Relaxed structures: MgCdHg3ZnTe6

A uniaxial stress strained MgCdHg3ZnTe6 along [010]. Positive strain is tensile. Indices refer to the conventional cell of the ordered crystal (P1). The atoms and the rest of the lattice relaxed, so that the only stress is the imposed one.

MgCdHg3ZnTe6 (P1), relaxed in r2SCAN (VASP):
12
Lattice="3.9557 -0.0045 -6.8531 3.9499 0.0045 6.8521 0.0069 -7.5141 0.0003" pbc="T T T"
Te 2.722 -6.563 -4.698
Te 3.934 -2.855 -2.31
Hg 3.957 -0.004 -2.301
Cd 6.61 -3.757 -2.239
Te 2.513 -6.625 -0.004
Hg 2.579 -3.783 0.007
Te 7.88 -2.655 0.034
Mg 6.609 -3.757 2.248
Te 3.985 -2.851 2.291
Hg 3.969 0 2.285
Te 2.714 -6.6 4.683
Zn 3.949 0.005 6.851

MgCdHg3ZnTe6 (P1), +1.2% uniaxial strain along [010], relaxed in r2SCAN (VASP):
12
Lattice="4.0032 -0.0042 -6.8161 3.9973 0.0046 6.8151 0.0066 -7.4965 0.0004" pbc="T T T"
Te 4.007 -2.656 -6.78
Mg 2.697 -3.747 -4.579
Hg 4.001 -7.496 -2.284
Te 4.01 -2.852 -2.299
Te 6.724 -6.593 -2.159
Zn 7.992 -7.489 0
Te 2.516 -6.612 -0.004
Hg 2.622 -3.771 0.003
Te 6.725 -6.546 2.145
Te 4.056 -2.85 2.277
Hg 4.008 0.002 2.27
Cd 2.696 -3.74 4.591

MgCdHg3ZnTe6 (P1), +1.2% uniaxial strain along [010], relaxed in LDA (VASP):
12
Lattice="3.9287 -0.0047 -6.6889 3.925 0.0047 6.6891 0.0069 -7.3668 0" pbc="T T T"
Te 3.935 -2.609 -6.668
Hg 3.936 -7.363 -2.238
Cd 6.569 -3.684 -2.181
Te 3.942 -2.797 -2.247
Te 6.603 -6.474 -2.118
Zn 7.858 -7.362 -0.003
Te 2.477 -6.494 -0.004
Hg 2.571 -3.703 0.003
Te 6.603 -6.455 2.105
Hg 3.938 -7.361 2.23
Mg 6.567 -3.686 2.194
Te 3.962 -2.795 2.24

MgCdHg3ZnTe6 (P1), +2.4% uniaxial strain along [010], relaxed in r2SCAN (VASP):
12
Lattice="4.0503 -0.0036 -6.7814 4.0451 0.0051 6.7808 0.0057 -7.477 0.0004" pbc="T T T"
Mg 2.73 -3.731 -4.555
Hg 4.04 -7.473 -2.274
Te 4.08 -2.849 -2.288
Te 6.782 -6.58 -2.145
Zn 8.089 -7.464 0.002
Te 2.53 -6.596 -0.002
Hg 2.655 -3.755 0
Te 0.024 -2.649 0.036
Te 6.783 -6.532 2.132
Hg 4.055 -7.473 2.263
Te 4.121 -2.847 2.264
Cd 2.731 -3.727 4.568

MgCdHg3ZnTe6 (P1), +2.4% uniaxial strain along [010], relaxed in LDA (VASP):
12
Lattice="3.9749 -0.0045 -6.6533 3.9719 0.005 6.654 0.0066 -7.3473 -0.0001" pbc="T T T"
Mg 2.675 -3.675 -4.469
Hg 3.974 -7.338 -2.226
Cd 6.653 -3.67 -2.167
Te 4.015 -2.793 -2.236
Te 6.658 -6.461 -2.106
Zn 7.945 -7.339 -0.003
Te 2.486 -6.479 -0.004
Hg 2.609 -3.689 -0.001
Te 0.032 -2.602 0.023
Te 6.658 -6.441 2.093
Hg 3.978 -7.339 2.218
Te 4.027 -2.793 2.227

MgCdHg3ZnTe6 (P1), +3.6% uniaxial strain along [010], relaxed in r2SCAN (VASP):
12
Lattice="4.0972 -0.0036 -6.7488 4.0931 0.0054 6.7489 0.0055 -7.4568 0.0002" pbc="T T T"
Mg 2.763 -3.715 -4.533
Hg 4.079 -7.448 -2.264
Te 4.149 -2.845 -2.278
Te 6.842 -6.567 -2.132
Zn 8.182 -7.441 0.003
Te 2.543 -6.581 -0.001
Hg 2.691 -3.74 -0.003
Te 0.046 -2.647 0.036
Te 6.843 -6.517 2.122
Hg 4.095 -7.45 2.254
Te 4.186 -2.844 2.252
Cd 2.768 -3.713 4.546

MgCdHg3ZnTe6 (P1), +3.6% uniaxial strain along [010], relaxed in LDA (VASP):
12
Lattice="4.0208 -0.0043 -6.6197 4.0191 0.0047 6.6212 0.0066 -7.3268 0.0001" pbc="T T T"
Mg 2.707 -3.657 -4.446
Hg 4.015 -7.313 -2.213
Te 4.085 -2.789 -2.225
Te 6.715 -6.447 -2.094
Zn 8.032 -7.315 -0.002
Te 2.496 -6.465 -0.003
Hg 2.646 -3.676 -0.005
Te 0.057 -2.599 0.025
Te 6.715 -6.426 2.084
Hg 4.02 -7.316 2.207
Te 4.091 -2.791 2.216
Cd 2.715 -3.651 4.468

MgCdHg3ZnTe6 (P1), +3.6% uniaxial strain along [010], other dimensions held, relaxed in r2SCAN (VASP):
12
Lattice="4.0975 -0.0042 -6.8527 4.0928 0.0045 6.8524 0.007 -7.5144 0.0004" pbc="T T T"
Mg 2.761 -3.745 -4.602
Hg 4.087 -7.508 -2.298
Te 4.129 -2.867 -2.311
Te 6.865 -6.617 -2.165
Zn 8.188 -7.503 0.004
Te 2.564 -6.631 -0.001
Hg 2.688 -3.768 -0.002
Te 0.025 -2.669 0.033
Te 6.865 -6.571 2.156
Hg 4.099 -7.507 2.29
Te 4.165 -2.865 2.286
Cd 2.763 -3.742 4.612

MgCdHg3ZnTe6 (P1), +3.6% uniaxial strain along [010], other dimensions held, relaxed in LDA (VASP):
12
Lattice="4.0221 -0.0047 -6.726 4.0178 0.0047 6.726 0.0071 -7.385 0" pbc="T T T"
Mg 2.707 -3.687 -4.517
Te 4.064 -2.811 -2.255
Hg 4.02 -7.373 -2.25
Cd 6.732 -3.684 -2.193
Te 6.736 -6.497 -2.131
Zn 8.038 -7.374 -0.005
Te 2.518 -6.514 -0.004
Hg 2.642 -3.703 -0.001
Te 0.036 -2.622 0.019
Te 6.736 -6.482 2.117
Hg 4.022 -7.374 2.243
Te 4.07 -2.81 2.25
